Computed properties of TiCo6Ge3Si3 (P-6m2)

TiCo6Ge3Si3 was modelled from ZrCo6Ge3Si3 (P-6m2; itself made from ZrCo6Ge6 by substitution) by replacing Zr by Ti.

Method
Structure relaxed by r2SCAN in the program VASP. Also run on that structure: MS2 (VASP). Relaxed separately: PBEsol (VASP) and the machine-learned potential PET-OMat-S.

Computing times, on virtual CPUs of a shared Intel Xeon server
Method | k-points | One run
r2SCAN (VASP) | 7×7×4 | 4.7 min on 4 CPUs
PBEsol (VASP) | 7×7×4 | 98 s on 4 CPUs
MS2 (VASP) | 7×7×4 | 11 min on 2 CPUs
PET-OMat-S | n/a | under 1 s on 1 CPU
One run is the wall time to compute the 13-atom cell from scratch, at fixed geometry with those k-points, plus any analysis of its bands, orbitals and charges, which differs between methods.

The properties listed below are for a state with no moment on Co. The density of states is a broadened average over interpolated bands, and can be 20% or more from the value at the Fermi level itself.

Properties
Property | r2SCAN | PBEsol | PET-OMat-S | MS2
Formation energy (eV/atom) | −0.337 | −0.541 | −0.450 | n/a
Volume per atom (Å³) | 12.00 | 11.91 | 12.33 | n/a
Bulk modulus (GPa) | n/a | n/a | 185 | n/a
Density of states within 0.4 eV of E_F (states/eV per atom) | 0.59 | 0.72 | n/a | 0.49

It has no band gap in r2SCAN, and the states at the Fermi level are mainly Co d and Ti d.

Stability
At 0 K, PET-OMat-S finds it unstable, with imaginary vibration at the zone centre (down to 71i cm⁻¹).

Structure
The crystal is hexagonal (P-6m2). Its primitive cell in fractional coordinates:
a, b, c = 4.913, 4.913, 7.461 Å; α, β, γ = 90°, 90°, 120°
Si 0.3333 0.6667 0
Si 0.6667 0.3333 0
Si 0.3333 0.6667 0.5
Co 0.002 0.501 0.7552
Co 0.499 0.998 0.2448
Co 0.499 0.501 0.2448
Co 0.002 0.501 0.2448
Co 0.499 0.998 0.7552
Co 0.499 0.501 0.7552
Ge 0.6667 0.3333 0.5
Ge 0 0 0.3342
Ge 0 0 0.6658
Ti 0 0 0